Relaxed structures: HgZnSe2

In HgZnSe2 at 4 GPa, every Zn atom was replaced by Mg, Cd or Pb. Each began in the structure of HgZnSe2, and the atoms and the lattice relaxed at 4 GPa within its symmetry.

HgMgSe2 (Cm), at 4 GPa, relaxed in r2SCAN:
{"group": "Cm", "cell": {"a": 13.919, "b": 4.225, "c": 7.177, "beta": 100.6}, "sites": [["Hg", "2a", 0.0018, 0, 0.9935], ["Hg", "2a", 0.2547, 0.5, 0.2765], ["Mg", "2a", 0.0063, 0.5, 0.5096], ["Mg", "2a", 0.2536, 0, 0.7707], ["Se", "2a", 0.0638, 0.5, 0.1979], ["Se", "2a", 0.0706, 0, 0.6782], ["Se", "2a", 0.3102, 0.5, 0.9451], ["Se", "2a", 0.3239, 0, 0.4718]]}

HgMgSe2 (Cm), at 4 GPa, relaxed in PBEsol:
{"group": "Cm", "cell": {"a": 13.855, "b": 4.222, "c": 7.106, "beta": 100.86}, "sites": [["Hg", "2a", 0.0018, 0, 0.9915], ["Hg", "2a", 0.2547, 0.5, 0.2803], ["Mg", "2a", 0.006, 0.5, 0.5063], ["Mg", "2a", 0.2537, 0, 0.7744], ["Se", "2a", 0.0643, 0.5, 0.1932], ["Se", "2a", 0.0702, 0, 0.676], ["Se", "2a", 0.3111, 0.5, 0.9491], ["Se", "2a", 0.3231, 0, 0.4726]]}

HgCdSe2 (Cm), at 4 GPa, relaxed in r2SCAN:
{"group": "Cm", "cell": {"a": 14.133, "b": 4.268, "c": 7.356, "beta": 100.15}, "sites": [["Cd", "2a", 0.0047, 0.5, 0.5111], ["Cd", "2a", 0.2542, 0, 0.764], ["Hg", "2a", 0.0039, 0, 0.0081], ["Hg", "2a", 0.2543, 0.5, 0.2647], ["Se", "2a", 0.0663, 0.5, 0.1987], ["Se", "2a", 0.0676, 0, 0.6948], ["Se", "2a", 0.3156, 0.5, 0.9485], ["Se", "2a", 0.3182, 0, 0.4535]]}

HgCdSe2 (Cm), at 4 GPa, relaxed in PBEsol:
{"group": "Cm", "cell": {"a": 14.022, "b": 4.234, "c": 7.3, "beta": 100.14}, "sites": [["Cd", "2a", 0.0049, 0.5, 0.5117], ["Cd", "2a", 0.2542, 0, 0.763], ["Hg", "2a", 0.0037, 0, 0.009], ["Hg", "2a", 0.2544, 0.5, 0.2641], ["Se", "2a", 0.0664, 0.5, 0.1992], ["Se", "2a", 0.0675, 0, 0.6957], ["Se", "2a", 0.3155, 0.5, 0.9479], ["Se", "2a", 0.3183, 0, 0.4529]]}

HgPbSe2 (Cm), at 4 GPa, relaxed in r2SCAN:
{"group": "Cm", "cell": {"a": 15.106, "b": 4.209, "c": 6.813, "beta": 100.15}, "sites": [["Hg", "2a", 0.2342, 0.5, 0.4106], ["Hg", "2a", 0.4719, 0.5, 0.8284], ["Pb", "2a", 0.224, 0, 0.934], ["Pb", "2a", 0.473, 0, 0.3392], ["Se", "2a", 0.0776, 0, 0.5882], ["Se", "2a", 0.1142, 0.5, 0.0921], ["Se", "2a", 0.3209, 0, 0.5766], ["Se", "2a", 0.3691, 0.5, 0.0743]]}

HgPbSe2 (Cm), at 4 GPa, relaxed in PBEsol:
{"group": "Cm", "cell": {"a": 14.938, "b": 4.181, "c": 6.627, "beta": 100.57}, "sites": [["Hg", "2a", 0.2305, 0.5, 0.4149], ["Hg", "2a", 0.4751, 0.5, 0.8281], ["Pb", "2a", 0.2255, 0, 0.9413], ["Pb", "2a", 0.4719, 0, 0.3406], ["Se", "2a", 0.0822, 0, 0.5807], ["Se", "2a", 0.1097, 0.5, 0.0825], ["Se", "2a", 0.3216, 0, 0.5806], ["Se", "2a", 0.3683, 0.5, 0.0748]]}
